Crystal record: Au2Ni3Sn2 (R-3m)

The starting structure is a calculated one from the Alexandria database (agm005558315).

We optimised the atoms and lattice with plane-wave r2SCAN, keeping the symmetry. For comparison we relaxed it with the hybrid HSE06 and PBEsol.

Computing times, on virtual CPUs of a shared AMD EPYC server
Method | k-points | One run
r2SCAN | 10×10×10 | 97 s on 1 CPU
PBEsol | 10×10×10 | 79 s on 1 CPU
r2SCAN+rVV10 | 10×10×10 | 59 s on 1 CPU
HSE06 | 8×8×8 | 44 s on 8 CPUs
HISS+SOC | 8×8×8 | 2.4 min on 16 CPUs
One run is the wall time to compute the 7-atom cell from scratch, at fixed geometry with those k-points, plus any analysis of its bands, orbitals and charges, which differs between methods.

The properties listed below are for a state with no moment on Ni. The resistivity is only the part that phonons cause in a perfect, ordered crystal, by the Boltzmann equation with harmonic phonons and no thermal expansion. In tests, half of 74 compounds measured 1.1 to 2 times r2SCAN's value, or 1.2 to 2.1 times PBEsol's, in part from their defects. A quarter measured more, carbides often several times as much, and a few about a third less than was computed. Spin-orbit coupling is left out, and can matter with Au: in tests with Ta, W, Re, Ir and Pt, leaving it out put the resistivity 4 to 36% low. The mean over directions is the inverse of the mean conductivity, and is near a polycrystal's value. HSE06 tends to make a metal's bands too wide and its moments too large, so a GGA is often nearer to measurement. The density of states is a broadened average over interpolated bands, and can be 20% or more from the value at the Fermi level itself.

Formation energy (eV/atom): r2SCAN gives −0.053, HSE06 gives −0.128, PBEsol gives −0.137
Volume per atom (Å³): r2SCAN gives 15.71, HSE06 gives 15.61, PBEsol gives 15.43
Resistivity from phonons at 300 K (mean over directions), in μΩ cm: r2SCAN gives 12.8, PBEsol gives 12.0
Bulk modulus (GPa): PBEsol gives 150
Density of states at E_F (states/eV per atom): r2SCAN gives 0.44, HSE06 gives 0.34, PBEsol gives 0.46
Shear modulus (GPa): PBEsol gives 38

It has no band gap in r2SCAN. It has none in HSE06 or HISS+SOC either.

At 0 K, r2SCAN finds no imaginary vibration in a supercell of 448 atoms.

Trigonal, R-3m (No. 166, hexagonal axes), with a = 4.320 Å, c = 20.404 Å
Ni 3a (0, 0, 0), 6c (0, 0, 0.2642)
Sn 6c (0, 0, 0.3925)
Au 6c (0, 0, 0.1321)